Relaxed structures: CdTe

Biaxial strain was applied to CdTe in the (111) plane. Positive strain is tensile. The atoms and the rest of the lattice relaxed, so that the only stress is the imposed one.

CdTe (F-43m), -1% biaxial strain in the (111) plane, relaxed in PBE (VASP):
{"group": "R3m", "cell": {"a": 4.634, "c": 11.553}, "sites": [["Cd", "3a", 0, 0, 0.0011], ["Te", "3a", 0, 0, 0.2489]]}

CdTe (F-43m), +1% biaxial strain in the (111) plane, relaxed in PBE (VASP):
{"group": "R3m", "cell": {"a": 4.727, "c": 11.378}, "sites": [["Cd", "3a", 0, 0, 0.9989], ["Te", "3a", 0, 0, 0.2511]]}

CdTe (F-43m), +2% biaxial strain in the (111) plane, relaxed in PBE (VASP):
{"group": "R3m", "cell": {"a": 4.774, "c": 11.293}, "sites": [["Cd", "3a", 0, 0, 0.9979], ["Te", "3a", 0, 0, 0.2521]]}

CdTe (F-43m), +2% biaxial strain in the (111) plane, other dimensions held, relaxed in PBE (VASP):
{"group": "R3m", "cell": {"a": 4.774, "c": 11.465}, "sites": [["Cd", "3a", 0, 0, 0.9989], ["Te", "3a", 0, 0, 0.2511]]}
